HfZrS2Te2 (P2/m)

The starting structure is that of HfS2 (P-3m1), with half of the Hf replaced by Zr and half of the S replaced by Te in one ordered arrangement.

How was it computed?
The geometry is from r2SCAN+D3(BJ) (VASP, 450 eV cutoff) under symmetry constraints. Values from rev-vdW-DF2 (VASP) follow a separate relaxation.

Computing times, on virtual CPUs of a shared Intel Xeon server
Method | k-points | One run
r2SCAN+D3(BJ) (VASP) | 6×10×6 | not given
r2SCAN+D3(BJ) (GPAW) | 6×10×6 | 5 min on 8 CPUs
rev-vdW-DF2 (VASP) | 6×10×6 | not given
r2SCAN+rVV10 (VASP) | 6×10×6 | not given
HSE06 (VASP) | 3×5×3 | not given
One run is the wall time to compute the 6-atom cell from scratch, at fixed geometry with those k-points, plus any analysis of its bands, orbitals and charges, which differs between methods.

The formation energy's elemental references include the S8 molecule.

What does the calculation predict?
Property | Method and value
Formation energy (eV/atom) | r2SCAN+D3(BJ) gives −1.427, rev-vdW-DF2 gives −1.267
Volume per atom (Å³) | r2SCAN+D3(BJ) gives 26.86, rev-vdW-DF2 gives 26.27

It has no band gap in r2SCAN+D3(BJ).

Where are the atoms?
data_HfZrS2Te2
_symmetry_space_group_name_H-M 'P2/m'
_symmetry_Int_Tables_number 10
_cell_length_a 6.528
_cell_length_b 3.798
_cell_length_c 6.544
_cell_angle_alpha 90
_cell_angle_beta 96.66
_cell_angle_gamma 90
loop_
_atom_site_label
_atom_site_fract_x
_atom_site_fract_y
_atom_site_fract_z
S1 0.2056 0.5 0.6954
Zr1 0 0 0.5
Te1 0.2893 0 0.1955
Hf1 0 0.5 0

Hf has 2 S at 2.53 and 4 Te at 2.87 Å; Zr has 4 S at 2.58 and 2 Te at 2.90 Å.